Relaxed structures: LiBSe2

A uniaxial stress strained LiBSe2 along [001]. Positive strain is tensile. The atoms and the rest of the lattice relaxed, so that the only stress is the imposed one.

LiBSe2 (I-42d), relaxed in rSCAN (VASP):
{"group": "I-42d", "cell": {"a": 5.677, "c": 8.805}, "sites": [["B", "4b", 0, 0, 0.5], ["Li", "4a", 0, 0, 0], ["Se", "8d", 0.1833, 0.75, 0.625]]}

LiBSe2 (I-42d), relaxed in MS0 (VASP):
{"group": "I-42d", "cell": {"a": 5.617, "c": 8.927}, "sites": [["B", "4b", 0, 0, 0.5], ["Li", "4a", 0, 0, 0], ["Se", "8d", 0.1849, 0.75, 0.625]]}

LiBSe2 (I-42d), -0.5% uniaxial strain along [001], relaxed in HSE06 (VASP):
{"group": "I-42d", "cell": {"a": 5.659, "c": 8.761}, "sites": [["B", "4b", 0, 0, 0.5], ["Li", "4a", 0, 0, 0], ["Se", "8d", 0.1828, 0.75, 0.625]]}

LiBSe2 (I-42d), -0.5% uniaxial strain along [001], relaxed in PBEsol (GPAW):
{"group": "I-42d", "cell": {"a": 5.714, "c": 8.548}, "sites": [["B", "4b", 0, 0, 0.5], ["Li", "4a", 0, 0, 0], ["Se", "8d", 0.1819, 0.75, 0.625]]}

LiBSe2 (I-42d), -0.5% uniaxial strain along [001], relaxed in r2SCAN (VASP):
{"group": "I-42d", "cell": {"a": 5.692, "c": 8.752}, "sites": [["B", "4b", 0, 0, 0.5], ["Li", "4a", 0, 0, 0], ["Se", "8d", 0.1832, 0.75, 0.625]]}

LiBSe2 (I-42d), -0.5% uniaxial strain along [001], relaxed in LDA (VASP):
{"group": "I-42d", "cell": {"a": 5.616, "c": 8.585}, "sites": [["B", "4b", 0, 0, 0.5], ["Li", "4a", 0, 0, 0], ["Se", "8d", 0.1861, 0.75, 0.625]]}

LiBSe2 (I-42d), -0.5% uniaxial strain along [001], relaxed in rSCAN (VASP):
{"group": "I-42d", "cell": {"a": 5.687, "c": 8.761}, "sites": [["B", "4b", 0, 0, 0.5], ["Li", "4a", 0, 0, 0], ["Se", "8d", 0.1831, 0.75, 0.625]]}

LiBSe2 (I-42d), -0.5% uniaxial strain along [001], relaxed in MS0 (VASP):
{"group": "I-42d", "cell": {"a": 5.628, "c": 8.883}, "sites": [["B", "4b", 0, 0, 0.5], ["Li", "4a", 0, 0, 0], ["Se", "8d", 0.1847, 0.75, 0.625]]}

LiBSe2 (I-42d), -1% uniaxial strain along [001], relaxed in HSE06 (VASP):
{"group": "I-42d", "cell": {"a": 5.67, "c": 8.717}, "sites": [["B", "4b", 0, 0, 0.5], ["Li", "4a", 0, 0, 0], ["Se", "8d", 0.1825, 0.75, 0.625]]}

LiBSe2 (I-42d), -1% uniaxial strain along [001], relaxed in PBEsol (GPAW):
{"group": "I-42d", "cell": {"a": 5.724, "c": 8.505}, "sites": [["B", "4b", 0, 0, 0.5], ["Li", "4a", 0, 0, 0], ["Se", "8d", 0.1817, 0.75, 0.625]]}

LiBSe2 (I-42d), -1% uniaxial strain along [001], relaxed in r2SCAN (VASP):
{"group": "I-42d", "cell": {"a": 5.702, "c": 8.708}, "sites": [["B", "4b", 0, 0, 0.5], ["Li", "4a", 0, 0, 0], ["Se", "8d", 0.183, 0.75, 0.625]]}

LiBSe2 (I-42d), -1% uniaxial strain along [001], relaxed in LDA (VASP):
{"group": "I-42d", "cell": {"a": 5.626, "c": 8.542}, "sites": [["B", "4b", 0, 0, 0.5], ["Li", "4a", 0, 0, 0], ["Se", "8d", 0.1859, 0.75, 0.625]]}

LiBSe2 (I-42d), -1% uniaxial strain along [001], relaxed in rSCAN (VASP):
{"group": "I-42d", "cell": {"a": 5.697, "c": 8.717}, "sites": [["B", "4b", 0, 0, 0.5], ["Li", "4a", 0, 0, 0], ["Se", "8d", 0.1828, 0.75, 0.625]]}

LiBSe2 (I-42d), -1% uniaxial strain along [001], relaxed in MS0 (VASP):
{"group": "I-42d", "cell": {"a": 5.638, "c": 8.838}, "sites": [["B", "4b", 0, 0, 0.5], ["Li", "4a", 0, 0, 0], ["Se", "8d", 0.1844, 0.75, 0.625]]}

LiBSe2 (I-42d), -1.5% uniaxial strain along [001], relaxed in HSE06 (VASP):
{"group": "I-42d", "cell": {"a": 5.68, "c": 8.673}, "sites": [["B", "4b", 0, 0, 0.5], ["Li", "4a", 0, 0, 0], ["Se", "8d", 0.1823, 0.75, 0.625]]}

LiBSe2 (I-42d), -1.5% uniaxial strain along [001], relaxed in PBEsol (GPAW):
{"group": "I-42d", "cell": {"a": 5.734, "c": 8.462}, "sites": [["B", "4b", 0, 0, 0.5], ["Li", "4a", 0, 0, 0], ["Se", "8d", 0.1815, 0.75, 0.625]]}

LiBSe2 (I-42d), -1.5% uniaxial strain along [001], relaxed in r2SCAN (VASP):
{"group": "I-42d", "cell": {"a": 5.712, "c": 8.664}, "sites": [["B", "4b", 0, 0, 0.5], ["Li", "4a", 0, 0, 0], ["Se", "8d", 0.1828, 0.75, 0.625]]}

LiBSe2 (I-42d), -1.5% uniaxial strain along [001], relaxed in LDA (VASP):
{"group": "I-42d", "cell": {"a": 5.637, "c": 8.499}, "sites": [["B", "4b", 0, 0, 0.5], ["Li", "4a", 0, 0, 0], ["Se", "8d", 0.1856, 0.75, 0.625]]}

LiBSe2 (I-42d), -1.5% uniaxial strain along [001], relaxed in rSCAN (VASP):
{"group": "I-42d", "cell": {"a": 5.708, "c": 8.673}, "sites": [["B", "4b", 0, 0, 0.5], ["Li", "4a", 0, 0, 0], ["Se", "8d", 0.1826, 0.75, 0.625]]}

LiBSe2 (I-42d), -1.5% uniaxial strain along [001], relaxed in MS0 (VASP):
{"group": "I-42d", "cell": {"a": 5.65, "c": 8.794}, "sites": [["B", "4b", 0, 0, 0.5], ["Li", "4a", 0, 0, 0], ["Se", "8d", 0.1841, 0.75, 0.625]]}

LiBSe2 (I-42d), -1.5% uniaxial strain along [001], other dimensions held, relaxed in HSE06 (VASP):
{"group": "I-42d", "cell": {"a": 5.649, "c": 8.673}, "sites": [["B", "4b", 0, 0, 0.5], ["Li", "4a", 0, 0, 0], ["Se", "8d", 0.1836, 0.75, 0.625]]}

LiBSe2 (I-42d), -1.5% uniaxial strain along [001], other dimensions held, relaxed in PBEsol (GPAW):
{"group": "I-42d", "cell": {"a": 5.704, "c": 8.462}, "sites": [["B", "4b", 0, 0, 0.5], ["Li", "4a", 0, 0, 0], ["Se", "8d", 0.1827, 0.75, 0.625]]}

LiBSe2 (I-42d), -1.5% uniaxial strain along [001], other dimensions held, relaxed in r2SCAN (VASP):
{"group": "I-42d", "cell": {"a": 5.681, "c": 8.664}, "sites": [["B", "4b", 0, 0, 0.5], ["Li", "4a", 0, 0, 0], ["Se", "8d", 0.1841, 0.75, 0.625]]}

LiBSe2 (I-42d), -1.5% uniaxial strain along [001], other dimensions held, relaxed in LDA (VASP):
{"group": "I-42d", "cell": {"a": 5.605, "c": 8.499}, "sites": [["B", "4b", 0, 0, 0.5], ["Li", "4a", 0, 0, 0], ["Se", "8d", 0.187, 0.75, 0.625]]}

LiBSe2 (I-42d), -1.5% uniaxial strain along [001], other dimensions held, relaxed in rSCAN (VASP):
{"group": "I-42d", "cell": {"a": 5.677, "c": 8.673}, "sites": [["B", "4b", 0, 0, 0.5], ["Li", "4a", 0, 0, 0], ["Se", "8d", 0.1839, 0.75, 0.625]]}

LiBSe2 (I-42d), -1.5% uniaxial strain along [001], other dimensions held, relaxed in MS0 (VASP):
{"group": "I-42d", "cell": {"a": 5.617, "c": 8.794}, "sites": [["B", "4b", 0, 0, 0.5], ["Li", "4a", 0, 0, 0], ["Se", "8d", 0.1855, 0.75, 0.625]]}
